Relaxed structures: Pt3SSe5

In Pt3SSe5, a fraction x of the Se atoms was replaced by Te. Every composition used one cell of 9 atoms with 5 of these sites, and the atoms and the lattice relaxed.

Pt3SSe5 (R3), relaxed in rVV10 (our DFT code):
{"group": "R3", "cell": {"a": 6.564, "c": 15.474}, "sites": [["Pt", "9b", 0.005, 0.6672, 0.6676], ["S", "3a", 0, 0, 0.0781], ["Se", "3a", 0, 0, 0.4199], ["Se", "3a", 0, 0, 0.7539], ["Se", "9b", 0.0009, 0.3382, 0.9151]]}

Pt3SSe5 (R3), relaxed in SCAN+rVV10 (VASP):
{"group": "R3", "cell": {"a": 6.362, "c": 16.109}, "sites": [["Pt", "9b", 0.0043, 0.6669, 0.6675], ["S", "3a", 0, 0, 0.0734], ["Se", "3a", 0, 0, 0.4146], ["Se", "3a", 0, 0, 0.7484], ["Se", "9b", 0.0008, 0.3378, 0.9204]]}

Pt3SSe5 (R3), relaxed in HSE06+D3(BJ) (our DFT code) (doubtful: it relaxed to a cell whose proportions differ from the given one's by over 8%):
{"group": "R3", "cell": {"a": 6.379, "c": 14.368}, "sites": [["Pt", "9b", 0.0049, 0.6673, 0.6677], ["S", "3a", 0, 0, 0.0815], ["Se", "3a", 0, 0, 0.4224], ["Se", "3a", 0, 0, 0.7568], ["Se", "9b", 0.0012, 0.3383, 0.9121]]}

Pt3SSe5 (R3), relaxed in optB88-vdW (CP2K):
{"group": "R3", "cell": {"a": 6.507, "c": 15.775}, "sites": [["Pt", "9b", 0.0054, 0.6672, 0.6677], ["S", "3a", 0, 0, 0.0765], ["Se", "3a", 0, 0, 0.4188], ["Se", "3a", 0, 0, 0.7527], ["Se", "9b", 0.001, 0.3382, 0.9163]]}

Pt3STeSe4 (P1), relaxed in rVV10 (our DFT code):
9
Lattice="3.343 1.935 5.2068 -3.3134 1.9364 5.1867 0.016 -3.8292 5.1806" pbc="T T T"
S -0.02 0.037 1.217
Pt -2.241 0.066 5.214
Pt 1.144 1.909 5.226
Se -0.018 -0.018 6.534
Te 2.246 0.061 8.954
Se -1.049 -1.894 9.099
Se -1.093 1.929 9.094
Pt -2.17 0.003 10.408
Se 0.071 0.014 11.737

Pt3STeSe4 (P1), relaxed in SCAN+rVV10 (VASP):
9
Lattice="3.238 1.8682 5.3615 -3.2161 1.8705 5.3449 0.0129 -3.7206 5.3452" pbc="T T T"
S -0.021 0.038 1.188
Pt -2.171 0.054 5.372
Pt 1.1 1.844 5.38
Se -0.018 -0.028 6.661
Te 2.17 0.039 9.3
Se -1.066 1.856 9.45
Se -1.025 -1.854 9.458
Pt -2.11 -0.01 10.723
Se 0.064 0.003 12.02

Pt3STeSe4 (P1), relaxed in HSE06+D3(BJ) (our DFT code) (doubtful: it relaxed to a cell whose proportions differ from the given one's by over 8%):
9
Lattice="3.244 1.8758 4.8204 -3.223 1.8758 4.8069 0.0106 -3.7248 4.8035" pbc="T T T"
S -0.018 0.042 1.18
Pt -2.186 0.061 4.836
Pt 1.106 1.847 4.843
Se -0.025 -0.024 6.092
Te 2.174 0.049 8.25
Se -1.029 -1.854 8.39
Se -1.073 1.864 8.371
Pt -2.111 -0.006 9.648
Se 0.066 0.002 10.918

Pt3STe3Se2 (R3), relaxed in rVV10 (our DFT code):
{"group": "R3", "cell": {"a": 6.856, "c": 15.532}, "sites": [["Pt", "9b", 0.0054, 0.6674, 0.6703], ["S", "3a", 0, 0, 0.0798], ["Se", "3a", 0, 0, 0.42], ["Se", "3a", 0, 0, 0.7542], ["Te", "9b", 0.001, 0.3378, 0.9117]]}

Pt3STe3Se2 (R3), relaxed in SCAN+rVV10 (VASP):
{"group": "R3", "cell": {"a": 6.679, "c": 15.243}, "sites": [["Pt", "9b", 0.0047, 0.6673, 0.6701], ["S", "3a", 0, 0, 0.0787], ["Se", "3a", 0, 0, 0.4188], ["Se", "3a", 0, 0, 0.753], ["Te", "9b", 0.0009, 0.3374, 0.9131]]}

Pt3STe3Se2 (R3), relaxed in HSE06+D3(BJ) (our DFT code):
{"group": "R3", "cell": {"a": 6.657, "c": 14.373}, "sites": [["Pt", "9b", 0.0056, 0.6677, 0.671], ["S", "3a", 0, 0, 0.0834], ["Se", "3a", 0, 0, 0.4223], ["Se", "3a", 0, 0, 0.7569], ["Te", "9b", 0.0015, 0.338, 0.9082]]}

Pt3STe3Se2 (R3), relaxed in optB88-vdW (CP2K):
{"group": "R3", "cell": {"a": 6.81, "c": 15.801}, "sites": [["Pt", "9b", 0.0062, 0.6676, 0.6712], ["S", "3a", 0, 0, 0.0778], ["Se", "3a", 0, 0, 0.4188], ["Se", "3a", 0, 0, 0.753], ["Te", "9b", 0.0012, 0.3383, 0.9123]]}

Pt3STe4Se (R3), relaxed in rVV10 (our DFT code):
{"group": "R3", "cell": {"a": 6.924, "c": 15.925}, "sites": [["Pt", "9b", 0.0036, 0.6769, 0.0027], ["S", "3a", 0, 0, 0.0771], ["Se", "3a", 0, 0, 0.4166], ["Te", "3a", 0, 0, 0.758], ["Te", "9b", 0.0091, 0.336, 0.2467]]}

Pt3STe4Se (R3), relaxed in SCAN+rVV10 (VASP):
{"group": "R3", "cell": {"a": 6.751, "c": 15.483}, "sites": [["Pt", "9b", 0.0037, 0.676, 0.0025], ["S", "3a", 0, 0, 0.0766], ["Se", "3a", 0, 0, 0.4156], ["Te", "3a", 0, 0, 0.7574], ["Te", "9b", 0.0081, 0.3365, 0.2476]]}

Pt3STe4Se (R3), relaxed in HSE06+D3(BJ) (our DFT code):
{"group": "R3", "cell": {"a": 6.727, "c": 14.68}, "sites": [["Pt", "9b", 0.004, 0.6778, 0.0032], ["S", "3a", 0, 0, 0.0816], ["Se", "3a", 0, 0, 0.4191], ["Te", "3a", 0, 0, 0.7604], ["Te", "9b", 0.0099, 0.3359, 0.2431]]}

Pt3STe5 (R3), relaxed in rVV10 (our DFT code):
{"group": "R3", "cell": {"a": 6.995, "c": 16.208}, "sites": [["Pt", "9b", 0.0116, 0.6686, 0.6685], ["S", "3a", 0, 0, 0.0733], ["Te", "3a", 0, 0, 0.4213], ["Te", "3a", 0, 0, 0.7566], ["Te", "9b", 0.003, 0.3436, 0.9144]]}

Pt3STe5 (R3), relaxed in SCAN+rVV10 (VASP):
{"group": "R3", "cell": {"a": 6.828, "c": 15.565}, "sites": [["Pt", "9b", 0.0107, 0.6685, 0.6684], ["S", "3a", 0, 0, 0.0734], ["Te", "3a", 0, 0, 0.4213], ["Te", "3a", 0, 0, 0.7565], ["Te", "9b", 0.0023, 0.3426, 0.9145]]}

Pt3STe5 (R3), relaxed in HSE06+D3(BJ) (our DFT code):
{"group": "R3", "cell": {"a": 6.796, "c": 14.912}, "sites": [["Pt", "9b", 0.0128, 0.6694, 0.6688], ["S", "3a", 0, 0, 0.0776], ["Te", "3a", 0, 0, 0.4236], ["Te", "3a", 0, 0, 0.7599], ["Te", "9b", 0.004, 0.3448, 0.9108]]}
